Relaxed structures: Pb3ZrTi2O9

A uniaxial stress strained Pb3ZrTi2O9 along [001]. Positive strain is tensile. The atoms and the rest of the lattice relaxed, so that the only stress is the imposed one.

Pb3ZrTi2O9 (P4mm), +0.8% uniaxial strain along [001], relaxed in PBE:
{"group": "P4mm", "cell": {"a": 3.909, "c": 14.249}, "sites": [["O", "1b", 0.5, 0.5, 0.0072], ["O", "1b", 0.5, 0.5, 0.3316], ["O", "1b", 0.5, 0.5, 0.6859], ["O", "2c", 0, 0.5, 0.1616], ["O", "2c", 0, 0.5, 0.5154], ["O", "2c", 0, 0.5, 0.8406], ["Pb", "1a", 0, 0, 0.2699], ["Pb", "1a", 0, 0, 0.6262], ["Pb", "1a", 0, 0, 0.9498], ["Ti", "1b", 0.5, 0.5, 0.1294], ["Ti", "1b", 0.5, 0.5, 0.808], ["Zr", "1b", 0.5, 0.5, 0.4666]]}

Pb3ZrTi2O9 (P4mm), +1.6% uniaxial strain along [001], relaxed in PBE:
{"group": "P4mm", "cell": {"a": 3.903, "c": 14.362}, "sites": [["O", "1b", 0.5, 0.5, 0.0078], ["O", "1b", 0.5, 0.5, 0.3326], ["O", "1b", 0.5, 0.5, 0.6865], ["O", "2c", 0, 0.5, 0.1617], ["O", "2c", 0, 0.5, 0.5156], ["O", "2c", 0, 0.5, 0.8407], ["Pb", "1a", 0, 0, 0.2694], ["Pb", "1a", 0, 0, 0.6256], ["Pb", "1a", 0, 0, 0.9491], ["Ti", "1b", 0.5, 0.5, 0.1289], ["Ti", "1b", 0.5, 0.5, 0.8076], ["Zr", "1b", 0.5, 0.5, 0.4665]]}

Pb3ZrTi2O9 (P4mm), +2.4% uniaxial strain along [001], relaxed in PBE:
{"group": "P4mm", "cell": {"a": 3.897, "c": 14.475}, "sites": [["O", "1b", 0.5, 0.5, 0.0084], ["O", "1b", 0.5, 0.5, 0.3336], ["O", "1b", 0.5, 0.5, 0.6871], ["O", "2c", 0, 0.5, 0.1618], ["O", "2c", 0, 0.5, 0.5158], ["O", "2c", 0, 0.5, 0.8407], ["Pb", "1a", 0, 0, 0.2689], ["Pb", "1a", 0, 0, 0.6249], ["Pb", "1a", 0, 0, 0.9484], ["Ti", "1b", 0.5, 0.5, 0.1285], ["Ti", "1b", 0.5, 0.5, 0.8071], ["Zr", "1b", 0.5, 0.5, 0.4664]]}

Pb3ZrTi2O9 (P4mm), +2.4% uniaxial strain along [001], other dimensions held, relaxed in PBE:
{"group": "P4mm", "cell": {"a": 3.916, "c": 14.475}, "sites": [["O", "1b", 0.5, 0.5, 0.0088], ["O", "1b", 0.5, 0.5, 0.3343], ["O", "1b", 0.5, 0.5, 0.6875], ["O", "2c", 0, 0.5, 0.1618], ["O", "2c", 0, 0.5, 0.5157], ["O", "2c", 0, 0.5, 0.8407], ["Pb", "1a", 0, 0, 0.2682], ["Pb", "1a", 0, 0, 0.6241], ["Pb", "1a", 0, 0, 0.9477], ["Ti", "1b", 0.5, 0.5, 0.1288], ["Ti", "1b", 0.5, 0.5, 0.8074], ["Zr", "1b", 0.5, 0.5, 0.4667]]}
